Relaxed structures: NbPSe

In NbPSe, a fraction x of the Se atoms was replaced by S. Every composition used one cell of 12 atoms with 4 of these sites, and the atoms and the lattice relaxed.

NbPSe (C2/m), relaxed in PBEsol (GPAW):
{"group": "C2/m", "cell": {"a": 5.902, "b": 12.383, "c": 3.424, "beta": 125.43}, "sites": [["Nb", "4h", 0, 0.3836, 0.5], ["P", "4i", 0.2359, 0, 0.7361], ["Se", "4g", 0, 0.212, 0]]}

Nb2P2SeS (C2), relaxed in PBEsol (GPAW):
{"group": "C2", "cell": {"a": 5.851, "b": 12.136, "c": 3.414, "beta": 125.68}, "sites": [["Nb", "2b", 0, 0.3808, 0.5], ["Nb", "2b", 0, 0.6209, 0.5], ["P", "4c", 0.2364, 0.9999, 0.7366], ["S", "2a", 0, 0.7868, 0], ["Se", "2a", 0, 0.2116, 0]]}
